Relaxed structures: PtHgSn

In PtHgSn, one Pt atom in 8 was replaced by Ni, Zn or Ga. All runs used one cell of 24 atoms, in which the atoms and the lattice relaxed.

Ni substituting for Pt in PtHgSn (F-43m), 1 in 8, relaxed in PBEsol (Quantum ESPRESSO):
{"group": "F-43m", "cell": {"a": 12.717}, "sites": [["Hg", "16e", 0.1188, 0.1188, 0.8812], ["Hg", "16e", 0.1259, 0.1259, 0.3741], ["Ni", "4a", 0, 0, 0], ["Pt", "4b", 0, 0, 0.5], ["Pt", "24g", 0.0019, 0.25, 0.75], ["Sn", "16e", 0.1226, 0.1226, 0.1226], ["Sn", "16e", 0.1258, 0.1258, 0.6258]]}

Zn substituting for Pt in PtHgSn (F-43m), 1 in 8, relaxed in PBEsol (Quantum ESPRESSO):
{"group": "F-43m", "cell": {"a": 12.804}, "sites": [["Hg", "16e", 0.121, 0.121, 0.879], ["Hg", "16e", 0.1243, 0.1243, 0.3757], ["Pt", "4b", 0, 0, 0.5], ["Pt", "24g", 0.0021, 0.25, 0.75], ["Sn", "16e", 0.1255, 0.1255, 0.6255], ["Sn", "16e", 0.1295, 0.1295, 0.1295], ["Zn", "4a", 0, 0, 0]]}

Ga substituting for Pt in PtHgSn (F-43m), 1 in 8, relaxed in PBEsol (Quantum ESPRESSO):
{"group": "F-43m", "cell": {"a": 12.829}, "sites": [["Ga", "4a", 0, 0, 0], ["Hg", "16e", 0.1229, 0.1229, 0.8771], ["Hg", "16e", 0.1239, 0.1239, 0.3761], ["Pt", "4b", 0, 0, 0.5], ["Pt", "24g", 0.0015, 0.25, 0.75], ["Sn", "16e", 0.1253, 0.1253, 0.6253], ["Sn", "16e", 0.1309, 0.1309, 0.1309]]}
